Relaxed structures: Li2ZrTeO6

In Li2ZrTeO6, one Li atom in 8 (site 2 of 2) was replaced by Ni, Cu or Hg. All runs used one cell of 40 atoms, in which the atoms and the lattice relaxed.

Ni substituting for Li (site 2 of 2) in Li2ZrTeO6 (R3), 1 in 8, spin-polarized, relaxed in r2SCAN:
{"group": "R3", "cell": {"a": 10.363, "c": 14.032}, "sites": [["Li", "3a", 0, 0, 0.2806], ["Li", "9b", 0.0015, 0.5008, 0.272], ["Li", "9b", 0.1675, 0.8296, 0.1198], ["Ni", "3a", 0, 0, 0.805], ["O", "9b", 0.008, 0.6508, 0.4083], ["O", "9b", 0.0096, 0.1835, 0.7453], ["O", "9b", 0.0122, 0.1541, 0.4108], ["O", "9b", 0.0158, 0.8529, 0.9003], ["O", "9b", 0.0189, 0.3502, 0.9051], ["O", "9b", 0.1492, 0.6681, 0.9039], ["O", "9b", 0.1646, 0.1464, 0.5687], ["O", "9b", 0.1726, 0.488, 0.7442], ["Te", "3a", 0, 0, 0.4956], ["Te", "9b", 0.1673, 0.3361, 0.8293], ["Zr", "3a", 0, 0, 0.0063], ["Zr", "9b", 0.0003, 0.5016, 0.9991]]}

Ni substituting for Li (site 2 of 2) in Li2ZrTeO6 (R3), 1 in 8, spin-polarized, relaxed in PBE:
{"group": "R3", "cell": {"a": 10.48, "c": 14.163}, "sites": [["Li", "3a", 0, 0, 0.2796], ["Li", "9b", 0.0016, 0.5006, 0.2675], ["Li", "9b", 0.1676, 0.8293, 0.1189], ["Ni", "3a", 0, 0, 0.807], ["O", "9b", 0.0074, 0.182, 0.7463], ["O", "9b", 0.0089, 0.6518, 0.4082], ["O", "9b", 0.0137, 0.1555, 0.4107], ["O", "9b", 0.0154, 0.8533, 0.9012], ["O", "9b", 0.0189, 0.3514, 0.9062], ["O", "9b", 0.1481, 0.6674, 0.905], ["O", "9b", 0.1654, 0.1465, 0.569], ["O", "9b", 0.1737, 0.4896, 0.7444], ["Te", "3a", 0, 0, 0.4957], ["Te", "9b", 0.1673, 0.3364, 0.8296], ["Zr", "3a", 0, 0, 0.0066], ["Zr", "9b", 0.165, 0.8313, 0.3328]]}

Cu substituting for Li (site 2 of 2) in Li2ZrTeO6 (R3), 1 in 8, relaxed in r2SCAN:
{"group": "R3", "cell": {"a": 10.387, "c": 13.877}, "sites": [["Cu", "3a", 0, 0, 0.7467], ["Li", "3a", 0, 0, 0.2755], ["Li", "9b", 0.002, 0.4985, 0.7852], ["Li", "9b", 0.1646, 0.3337, 0.6088], ["O", "9b", 0.0104, 0.1529, 0.4124], ["O", "9b", 0.0105, 0.6548, 0.4135], ["O", "9b", 0.0157, 0.1969, 0.7445], ["O", "9b", 0.0229, 0.3538, 0.9044], ["O", "9b", 0.0237, 0.847, 0.9077], ["O", "9b", 0.15, 0.6672, 0.9049], ["O", "9b", 0.1628, 0.1451, 0.5721], ["O", "9b", 0.1789, 0.026, 0.0778], ["Te", "3a", 0, 0, 0.497], ["Te", "9b", 0.1673, 0.83, 0.8313], ["Zr", "3a", 0, 0, 0.996], ["Zr", "9b", 0.0012, 0.5023, 0.0016]]}

Cu substituting for Li (site 2 of 2) in Li2ZrTeO6 (R3), 1 in 8, relaxed in PBE:
{"group": "R3", "cell": {"a": 10.497, "c": 14.02}, "sites": [["Cu", "3a", 0, 0, 0.7468], ["Li", "3a", 0, 0, 0.2733], ["Li", "9b", 0.0018, 0.4984, 0.7846], ["Li", "9b", 0.1646, 0.3336, 0.6065], ["O", "9b", 0.0002, 0.816, 0.2389], ["O", "9b", 0.0104, 0.6888, 0.7469], ["O", "9b", 0.0116, 0.1541, 0.4122], ["O", "9b", 0.0143, 0.1954, 0.7446], ["O", "9b", 0.0226, 0.3542, 0.9051], ["O", "9b", 0.0235, 0.8476, 0.909], ["O", "9b", 0.1638, 0.1453, 0.5722], ["O", "9b", 0.1783, 0.026, 0.0779], ["Te", "3a", 0, 0, 0.497], ["Te", "9b", 0.1671, 0.8301, 0.8318], ["Zr", "3a", 0, 0, 0.9966], ["Zr", "9b", 0.0011, 0.5024, 0.0017]]}

Hg substituting for Li (site 2 of 2) in Li2ZrTeO6 (R3), 1 in 8, relaxed in r2SCAN:
{"group": "R3", "cell": {"a": 10.548, "c": 13.925}, "sites": [["Hg", "3a", 0, 0, 0.752], ["Li", "3a", 0, 0, 0.2777], ["Li", "9b", 0.0004, 0.4954, 0.2735], ["Li", "9b", 0.0012, 0.4962, 0.7809], ["O", "9b", 0.0111, 0.6554, 0.414], ["O", "9b", 0.0121, 0.1533, 0.4149], ["O", "9b", 0.0149, 0.2114, 0.7418], ["O", "9b", 0.0261, 0.3588, 0.9048], ["O", "9b", 0.0263, 0.851, 0.9042], ["O", "9b", 0.1534, 0.6678, 0.9064], ["O", "9b", 0.1627, 0.1443, 0.5783], ["O", "9b", 0.1736, 0.0241, 0.0774], ["Te", "3a", 0, 0, 0.5005], ["Te", "9b", 0.1706, 0.8279, 0.8309], ["Zr", "3a", 0, 0, 0.9962], ["Zr", "9b", 0.0094, 0.5082, 0]]}

Hg substituting for Li (site 2 of 2) in Li2ZrTeO6 (R3), 1 in 8, relaxed in PBE:
{"group": "R3", "cell": {"a": 10.656, "c": 14.069}, "sites": [["Hg", "3a", 0, 0, 0.753], ["Li", "3a", 0, 0, 0.2769], ["Li", "9b", 0.0005, 0.4953, 0.7803], ["Li", "9b", 0.001, 0.4956, 0.272], ["O", "9b", 0.0001, 0.3076, 0.2382], ["O", "9b", 0.0095, 0.6883, 0.7479], ["O", "9b", 0.0135, 0.1551, 0.4141], ["O", "9b", 0.0146, 0.2111, 0.7412], ["O", "9b", 0.0262, 0.8515, 0.9055], ["O", "9b", 0.1529, 0.6674, 0.9073], ["O", "9b", 0.1647, 0.1452, 0.5786], ["O", "9b", 0.173, 0.0244, 0.0774], ["Te", "3a", 0, 0, 0.5004], ["Te", "9b", 0.1701, 0.8277, 0.8313], ["Zr", "3a", 0, 0, 0.9969], ["Zr", "9b", 0.009, 0.5083, 0.9999]]}
